Pd3In2PCl (R3m)

The starting structure is that of Ni3In2Se2 (R-3m), with Ni replaced by Pd and Se replaced by equal parts of P and Cl in one ordered arrangement.

The geometry is from PBEsol (VASP, 450 eV cutoff) under symmetry constraints. Values from the machine-learned potential SevenNet-l3i5 follow a separate relaxation.

Computing times, on virtual CPUs of a shared server
Method | k-points | One run
PBEsol (VASP) | 8×8×8 | 3 min on 1 CPU
r2SCAN+rVV10 (VASP) | 8×8×8 | 7 min on 2 CPUs
SevenNet-l3i5 | n/a | under 1 s on 1 CPU
One run is the wall time to compute the 7-atom cell from scratch, at fixed geometry with those k-points, plus any analysis of its bands, orbitals and charges, which differs between methods.

The density of states is a broadened average over interpolated bands, and can be 20% or more from the value at the Fermi level itself. The formation energy's elemental references include orthorhombic P. The k-mesh alone can make changes of about 3% in the density of states, so its trend here is hardly resolved.

The crystal is trigonal (R3m). Its primitive cell in extended XYZ format, in Å:
7
Lattice="0 3.297 -4.6087 2.8553 -1.6485 -4.6087 -2.8553 -1.6485 -4.6087" pbc="T T T"
P 0 0 -9.876
Cl 0 0 -4.079
Pd 1.425 0.823 -11.427
Pd -1.425 0.823 -11.427
Pd 0 -1.646 -11.427
In 0 0 -13.777
In 0 0 -7.119

At 0 K, SevenNet-l3i5 finds no imaginary vibration in a supercell of 56 atoms.

Property | Method and value
Formation energy (eV/atom) | PBEsol gives −0.457, SevenNet-l3i5 gives −0.491
Volume per atom (Å³) | PBEsol gives 18.59, SevenNet-l3i5 gives 19.35
Bulk modulus (GPa) | SevenNet-l3i5 gives 64
Density of states at E_F (states/eV per atom) | PBEsol gives 0.35

It has no band gap in PBEsol.